Relaxed structures: Cr2Mn

Biaxial strain was applied to Cr2Mn in the (010) plane. Positive strain is tensile. The atoms and the rest of the lattice relaxed, so that the only stress is the imposed one.

Cr2Mn (C2/m), relaxed in r2SCAN (VASP):
{"group": "C2/m", "cell": {"a": 8.835, "b": 2.801, "c": 5.616, "beta": 108.56}, "sites": [["Cr", "4i", 0.0028, 0, 0.2492], ["Cr", "4i", 0.1663, 0.5, 0.0833], ["Mn", "4i", 0.1628, 0.5, 0.5844]]}

Cr2Mn (C2/m), relaxed in PBEsol (Quantum ESPRESSO):
{"group": "C2/m", "cell": {"a": 8.802, "b": 2.796, "c": 5.602, "beta": 108.65}, "sites": [["Cr", "4i", 0.0041, 0, 0.2496], ["Cr", "4i", 0.167, 0.5, 0.0835], ["Mn", "4i", 0.1623, 0.5, 0.5848]]}

Cr2Mn (C2/m), -3% biaxial strain in the (010) plane, relaxed in r2SCAN (VASP):
{"group": "C2/m", "cell": {"a": 8.57, "b": 2.866, "c": 5.448, "beta": 108.56}, "sites": [["Cr", "4i", 0.0044, 0, 0.25], ["Cr", "4i", 0.1674, 0.5, 0.0835], ["Mn", "4i", 0.1627, 0.5, 0.5841]]}

Cr2Mn (C2/m), -3% biaxial strain in the (010) plane, relaxed in PBEsol (Quantum ESPRESSO):
{"group": "C2/m", "cell": {"a": 8.539, "b": 2.867, "c": 5.434, "beta": 108.65}, "sites": [["Cr", "4i", 0.0055, 0, 0.2505], ["Cr", "4i", 0.168, 0.5, 0.0836], ["Mn", "4i", 0.1623, 0.5, 0.5844]]}

Cr2Mn (C2/m), -1.5% biaxial strain in the (010) plane, relaxed in r2SCAN (VASP):
{"group": "C2/m", "cell": {"a": 8.703, "b": 2.831, "c": 5.532, "beta": 108.56}, "sites": [["Cr", "4i", 0.0035, 0, 0.2495], ["Cr", "4i", 0.1668, 0.5, 0.0834], ["Mn", "4i", 0.1627, 0.5, 0.5843]]}

Cr2Mn (C2/m), -1.5% biaxial strain in the (010) plane, relaxed in PBEsol (Quantum ESPRESSO):
{"group": "C2/m", "cell": {"a": 8.671, "b": 2.829, "c": 5.518, "beta": 108.65}, "sites": [["Cr", "4i", 0.0047, 0, 0.2499], ["Cr", "4i", 0.1674, 0.5, 0.0836], ["Mn", "4i", 0.1623, 0.5, 0.5846]]}

Cr2Mn (C2/m), +1.5% biaxial strain in the (010) plane, relaxed in r2SCAN (VASP):
{"group": "C2/m", "cell": {"a": 8.968, "b": 2.774, "c": 5.701, "beta": 108.56}, "sites": [["Cr", "4i", 0.0023, 0, 0.249], ["Cr", "4i", 0.1661, 0.5, 0.0833], ["Mn", "4i", 0.1628, 0.5, 0.5844]]}

Cr2Mn (C2/m), +1.5% biaxial strain in the (010) plane, relaxed in PBEsol (Quantum ESPRESSO):
{"group": "C2/m", "cell": {"a": 8.935, "b": 2.765, "c": 5.686, "beta": 108.65}, "sites": [["Cr", "4i", 0.0037, 0, 0.2494], ["Cr", "4i", 0.1669, 0.5, 0.0834], ["Mn", "4i", 0.1623, 0.5, 0.5848]]}

Cr2Mn (C2/m), +3% biaxial strain in the (010) plane, relaxed in r2SCAN (VASP):
{"group": "C2/m", "cell": {"a": 9.1, "b": 2.748, "c": 5.785, "beta": 108.56}, "sites": [["Cr", "4i", 0.0022, 0, 0.2491], ["Cr", "4i", 0.1662, 0.5, 0.0833], ["Mn", "4i", 0.1628, 0.5, 0.5845]]}

Cr2Mn (C2/m), +3% biaxial strain in the (010) plane, relaxed in PBEsol (Quantum ESPRESSO):
{"group": "C2/m", "cell": {"a": 9.067, "b": 2.736, "c": 5.77, "beta": 108.65}, "sites": [["Cr", "4i", 0.0036, 0, 0.2496], ["Cr", "4i", 0.167, 0.5, 0.0834], ["Mn", "4i", 0.1623, 0.5, 0.5849]]}

Cr2Mn (C2/m), +3% biaxial strain in the (010) plane, other dimensions held, relaxed in r2SCAN (VASP):
{"group": "C2/m", "cell": {"a": 9.1, "b": 2.801, "c": 5.785, "beta": 108.56}, "sites": [["Cr", "4i", 0.0021, 0, 0.249], ["Cr", "4i", 0.1659, 0.5, 0.0834], ["Mn", "4i", 0.1626, 0.5, 0.5847]]}

Cr2Mn (C2/m), +3% biaxial strain in the (010) plane, other dimensions held, relaxed in PBEsol (Quantum ESPRESSO):
{"group": "C2/m", "cell": {"a": 9.067, "b": 2.796, "c": 5.77, "beta": 108.65}, "sites": [["Cr", "4i", 0.0037, 0, 0.2494], ["Cr", "4i", 0.1668, 0.5, 0.0835], ["Mn", "4i", 0.1619, 0.5, 0.585]]}
